Relaxed structures: Li4AgF5

In Li4AgF5, one Ag atom in 4 was replaced by Cd or Pb. All runs used one cell of 40 atoms, in which the atoms and the lattice relaxed.

Cd substituting for Ag in Li4AgF5 (R-3m), 1 in 4, relaxed in PBE (VASP):
{"group": "R-3m", "cell": {"a": 5.879, "c": 38.881}, "sites": [["Ag", "9e", 0, 0.5, 0], ["Cd", "3a", 0, 0, 0], ["F", "3b", 0, 0, 0.5], ["F", "6c", 0, 0, 0.1071], ["F", "6c", 0, 0, 0.2844], ["F", "9d", 0, 0.5, 0.5], ["F", "18h", 0.0014, 0.5007, 0.1069], ["F", "18h", 0.0074, 0.5037, 0.7143], ["Li", "6c", 0, 0, 0.1964], ["Li", "6c", 0, 0, 0.41], ["Li", "18h", 0.0001, 0.5, 0.8034], ["Li", "18h", 0.0026, 0.5013, 0.4103]]}

Pb substituting for Ag in Li4AgF5 (R-3m), 1 in 4, spin-polarized, relaxed in PBE (VASP):
{"group": "R-3m", "cell": {"a": 5.894, "c": 39.288}, "sites": [["Ag", "9e", 0, 0.5, 0], ["F", "3b", 0, 0, 0.5], ["F", "6c", 0, 0, 0.1078], ["F", "6c", 0, 0, 0.2842], ["F", "9d", 0, 0.5, 0.5], ["F", "18h", 0.0002, 0.5001, 0.8925], ["F", "18h", 0.0048, 0.5024, 0.7162], ["Li", "6c", 0, 0, 0.1959], ["Li", "6c", 0, 0, 0.4106], ["Li", "18h", 0, 0.5, 0.8037], ["Li", "18h", 0.0039, 0.502, 0.4115], ["Pb", "3a", 0, 0, 0]]}
